Relaxed structures: Al2SiTe

In Al2SiTe, every Te atom was replaced by S or Se. Each began in the structure of Al2SiTe, and the atoms and the lattice relaxed within its symmetry.

Al2SiTe (I-42d), relaxed in LDA (Quantum ESPRESSO):
{"group": "I-42d", "cell": {"a": 5.891, "c": 11.794}, "sites": [["Al", "8d", 0.2055, 0.75, 0.125], ["Si", "4a", 0, 0, 0], ["Te", "4b", 0, 0, 0.5]]}

Al2SiS (I-42d), relaxed in LDA (Quantum ESPRESSO):
{"group": "I-42d", "cell": {"a": 5.494, "c": 11.143}, "sites": [["Al", "8d", 0.2489, 0.75, 0.125], ["S", "4b", 0, 0, 0.5], ["Si", "4a", 0, 0, 0]]}

Al2SiSe (I-42d), relaxed in LDA (Quantum ESPRESSO):
{"group": "I-42d", "cell": {"a": 5.649, "c": 11.413}, "sites": [["Al", "8d", 0.2312, 0.75, 0.125], ["Se", "4b", 0, 0, 0.5], ["Si", "4a", 0, 0, 0]]}

Al2SiSe (I-42d), held on the lattice of Al2SiTe, relaxed in LDA (Quantum ESPRESSO):
{"group": "I-42d", "cell": {"a": 5.891, "c": 11.794}, "sites": [["Al", "8d", 0.2274, 0.75, 0.125], ["Se", "4b", 0, 0, 0.5], ["Si", "4a", 0, 0, 0]]}
